Relaxed structures: Cu2HgSiTe4

Films of Cu2HgSiTe4 with (100) faces were cut to different thicknesses. Each has the bulk's composition, and bare surfaces. The in-plane lattice was held at the bulk's, and all atoms relaxed.

Cu2HgSiTe4 (I-42m), relaxed in PBEsol (Quantum ESPRESSO):
{"group": "I-42m", "cell": {"a": 6.113, "c": 11.774}, "sites": [["Cu", "4d", 0, 0.5, 0.25], ["Hg", "2a", 0, 0, 0], ["Si", "2b", 0, 0, 0.5], ["Te", "8i", 0.2304, 0.2304, 0.6363]]}

The (100) surface of Cu2HgSiTe4 (I-42m), 6.1 Å film, relaxed in PBEsol (Quantum ESPRESSO):
16
Lattice="6.1135 0 0 0 11.7739 0 0 0 18.859" pbc="T T F"
Te 1.532 1.372 6.306
Te 4.581 10.402 6.306
Si 3.057 0 7.65
Cu 0.111 2.21 8.143
Cu 6.003 9.563 8.143
Hg 3.057 5.887 8.993
Te 4.075 1.708 9.343
Te 2.039 10.066 9.343
Te 1.018 4.179 9.516
Te 5.096 7.595 9.516
Hg 0 0 9.866
Cu 3.168 3.677 10.716
Cu 2.946 8.097 10.716
Si 0 5.887 11.209
Te 4.589 4.515 12.553
Te 1.525 7.259 12.553

The (100) surface of Cu2HgSiTe4 (I-42m), 9.1 Å film, relaxed in PBEsol (Quantum ESPRESSO):
24
Lattice="6.1135 0 0 0 11.7739 0 0 0 21.9073" pbc="T T F"
Hg 3.057 5.887 6.364
Te 1.116 1.006 6.667
Te 4.997 10.768 6.667
Si 3.057 0 8.098
Cu 0.376 2.539 8.483
Cu 5.738 9.235 8.483
Te 1.516 4.587 9.355
Te 4.597 7.187 9.355
Te 4.352 1.754 9.497
Te 1.761 10.019 9.497
Hg 0 0 10.954
Cu 3.057 3.391 10.954
Si 0 5.887 10.954
Cu 3.057 8.382 10.954
Te 1.761 1.754 12.41
Te 4.352 10.019 12.41
Te 4.597 4.587 12.552
Te 1.516 7.187 12.552
Cu 5.738 2.539 13.424
Cu 0.376 9.235 13.424
Si 3.057 0 13.809
Te 4.997 1.006 15.241
Te 1.116 10.768 15.241
Hg 3.057 5.887 15.543

The (100) surface of Cu2HgSiTe4 (I-42m), 12.2 Å film, relaxed in PBEsol (Quantum ESPRESSO):
32
Lattice="6.1135 0 0 0 11.7739 0 0 0 24.9556" pbc="T T F"
Hg 3.057 5.887 6.353
Te 1.113 1.038 6.645
Te 5 10.736 6.645
Si 3.057 0 8.012
Cu 0.345 2.521 8.488
Cu 5.769 9.253 8.488
Te 1.517 4.533 9.391
Te 4.596 7.241 9.391
Te 4.302 1.723 9.465
Te 1.811 10.05 9.465
Hg 0 0 10.873
Si 0 5.887 10.911
Cu 2.855 3.117 11.001
Cu 3.258 8.657 11.001
Te 4.658 4.301 12.35
Te 1.456 7.473 12.35
Te 1.601 1.586 12.605
Te 4.512 10.188 12.605
Si 3.057 0 14.044
Cu 5.912 2.77 13.955
Cu 0.201 9.004 13.955
Hg 3.057 5.887 14.082
Te 1.246 4.164 15.491
Te 4.868 7.61 15.491
Te 4.574 1.354 15.565
Te 1.539 10.42 15.565
Cu 3.401 3.366 16.468
Cu 2.712 8.408 16.468
Si 0 5.887 16.943
Te 4.17 4.849 18.311
Te 1.944 6.925 18.311
Hg 0 0 18.602

The (100) surface of Cu2HgSiTe4 (I-42m), 15.2 Å film, relaxed in PBEsol (Quantum ESPRESSO):
40
Lattice="6.1135 0 0 0 11.7739 0 0 0 28.0039" pbc="T T F"
Hg 3.057 5.887 6.331
Te 1.118 1.04 6.639
Te 4.995 10.734 6.639
Si 3.057 0 8.008
Cu 0.349 2.524 8.483
Cu 5.764 9.25 8.483
Te 1.546 4.527 9.381
Te 4.567 7.247 9.381
Te 4.311 1.719 9.465
Te 1.802 10.055 9.465
Hg 0 0 10.879
Si 0 5.887 10.863
Cu 2.891 3.133 11.015
Cu 3.223 8.641 11.015
Te 4.718 4.312 12.347
Te 1.396 7.462 12.347
Te 1.614 1.606 12.605
Te 4.5 10.168 12.605
Si 3.057 0 14.002
Cu 0 2.978 14.002
Hg 3.057 5.887 14.002
Cu 0 8.796 14.002
Te 4.5 1.606 15.399
Te 1.614 10.168 15.399
Te 1.396 4.312 15.657
Te 4.718 7.462 15.657
Cu 3.223 3.133 16.989
Cu 2.891 8.641 16.989
Hg 0 0 17.125
Si 0 5.887 17.14
Te 1.802 1.719 18.539
Te 4.311 10.055 18.539
Te 4.567 4.527 18.623
Te 1.546 7.247 18.623
Cu 5.764 2.524 19.52
Cu 0.349 9.25 19.52
Si 3.057 0 19.996
Te 4.995 1.04 21.365
Te 1.118 10.734 21.365
Hg 3.057 5.887 21.673
